Relaxed structures: ZrIr7

One point defect at a time was put into ZrIr7: Ir vacancy (next to 12 Ir); Ir vacancy (next to 10 Ir and 2 Zr); H interstitial. The perfect cell has 32 atoms. Its lattice was held, and the atoms relaxed.

ZrIr7 (Fm-3m), relaxed in r2SCAN+SOC:
{"group": "Fm-3m", "cell": {"a": 7.795}, "sites": [["Ir", "4b", 0, 0, 0.5], ["Ir", "24d", 0, 0.25, 0.25], ["Zr", "4a", 0, 0, 0]]}

A neutral Ir vacancy (next to 12 Ir) in ZrIr7 (Fm-3m), 32-atom cell, relaxed in r2SCAN:
{"group": "Pm-3m", "cell": {"a": 7.793}, "sites": [["Ir", "3d", 0, 0, 0.5], ["Ir", "12i", 0, 0.2505, 0.2505], ["Ir", "12j", 0.2488, 0.2488, 0.5], ["Zr", "1a", 0, 0, 0], ["Zr", "3c", 0, 0.5, 0.5]]}

A neutral Ir vacancy (next to 12 Ir) in ZrIr7 (Fm-3m), 32-atom cell, relaxed in PBEsol:
{"group": "Pm-3m", "cell": {"a": 7.758}, "sites": [["Ir", "3d", 0, 0, 0.5], ["Ir", "12i", 0, 0.2505, 0.2505], ["Ir", "12j", 0.249, 0.249, 0.5], ["Zr", "1a", 0, 0, 0], ["Zr", "3c", 0, 0.5, 0.5]]}

A neutral Ir vacancy (next to 12 Ir) in ZrIr7 (Fm-3m), 32-atom cell, relaxed in r2SCAN+SOC:
{"group": "Pm-3m", "cell": {"a": 7.795}, "sites": [["Ir", "3d", 0, 0, 0.5], ["Ir", "12i", 0, 0.2506, 0.2506], ["Ir", "12j", 0.2488, 0.2488, 0.5], ["Zr", "1a", 0, 0, 0], ["Zr", "3c", 0, 0.5, 0.5]]}

A neutral Ir vacancy (next to 10 Ir and 2 Zr) in ZrIr7 (Fm-3m), 32-atom cell, relaxed in r2SCAN:
{"group": "Cmmm", "cell": {"a": 11.021, "b": 11.021, "c": 7.793}, "sites": [["Ir", "2a", 0, 0, 0], ["Ir", "2c", 0, 0.5, 0.5], ["Ir", "2d", 0, 0, 0.5], ["Ir", "4e", 0.25, 0.25, 0], ["Ir", "4f", 0.25, 0.25, 0.5], ["Ir", "4g", 0.2489, 0.5, 0], ["Ir", "4j", 0, 0.2502, 0.5], ["Ir", "16r", 0.1247, 0.1244, 0.2481], ["Ir", "16r", 0.1252, 0.376, 0.2529], ["Zr", "4h", 0.2473, 0, 0.5], ["Zr", "4i", 0, 0.2622, 0]]}

A neutral Ir vacancy (next to 10 Ir and 2 Zr) in ZrIr7 (Fm-3m), 32-atom cell, relaxed in PBEsol:
{"group": "Cmmm", "cell": {"a": 10.971, "b": 10.971, "c": 7.758}, "sites": [["Ir", "2a", 0, 0, 0], ["Ir", "2c", 0, 0.5, 0.5], ["Ir", "2d", 0, 0, 0.5], ["Ir", "4e", 0.25, 0.25, 0], ["Ir", "4f", 0.25, 0.25, 0.5], ["Ir", "4g", 0.2486, 0.5, 0], ["Ir", "4j", 0, 0.2501, 0.5], ["Ir", "16r", 0.1246, 0.1246, 0.2482], ["Ir", "16r", 0.1253, 0.3761, 0.2527], ["Zr", "4h", 0.2475, 0, 0.5], ["Zr", "4i", 0, 0.2617, 0]]}

A neutral Ir vacancy (next to 10 Ir and 2 Zr) in ZrIr7 (Fm-3m), 32-atom cell, relaxed in r2SCAN+SOC:
{"group": "Cmmm", "cell": {"a": 11.024, "b": 11.024, "c": 7.795}, "sites": [["Ir", "2a", 0, 0, 0], ["Ir", "2c", 0, 0.5, 0.5], ["Ir", "2d", 0, 0, 0.5], ["Ir", "4e", 0.25, 0.25, 0], ["Ir", "4f", 0.25, 0.25, 0.5], ["Ir", "4g", 0.2487, 0.5, 0], ["Ir", "4j", 0, 0.2502, 0.5], ["Ir", "16r", 0.1247, 0.1246, 0.2481], ["Ir", "16r", 0.1252, 0.3761, 0.2529], ["Zr", "4h", 0.2472, 0, 0.5], ["Zr", "4i", 0, 0.2624, 0]]}

A neutral H interstitial in ZrIr7 (Fm-3m), 32-atom cell, relaxed in r2SCAN:
{"group": "P-43m", "cell": {"a": 7.793}, "sites": [["H", "1a", 0, 0, 0], ["Ir", "4e", 0.2514, 0.2514, 0.7486], ["Ir", "6f", 0, 0, 0.2541], ["Ir", "6g", 0.2499, 0.5, 0.5], ["Ir", "12h", 0, 0.2502, 0.5], ["Zr", "4e", 0.2507, 0.2507, 0.2507]]}

A neutral H interstitial in ZrIr7 (Fm-3m), 32-atom cell, relaxed in PBEsol:
{"group": "P-43m", "cell": {"a": 7.758}, "sites": [["H", "1a", 0, 0, 0], ["Ir", "4e", 0.2512, 0.2512, 0.7488], ["Ir", "6f", 0, 0, 0.2544], ["Ir", "6g", 0.25, 0.5, 0.5], ["Ir", "12h", 0, 0.2503, 0.5], ["Zr", "4e", 0.2506, 0.2506, 0.2506]]}

A neutral H interstitial in ZrIr7 (Fm-3m), 32-atom cell, relaxed in r2SCAN+SOC:
{"group": "P-43m", "cell": {"a": 7.795}, "sites": [["H", "1a", 0, 0, 0], ["Ir", "4e", 0.2513, 0.2513, 0.7487], ["Ir", "6f", 0, 0, 0.2542], ["Ir", "6g", 0.2499, 0.5, 0.5], ["Ir", "12h", 0, 0.2503, 0.5], ["Zr", "4e", 0.2507, 0.2507, 0.2507]]}
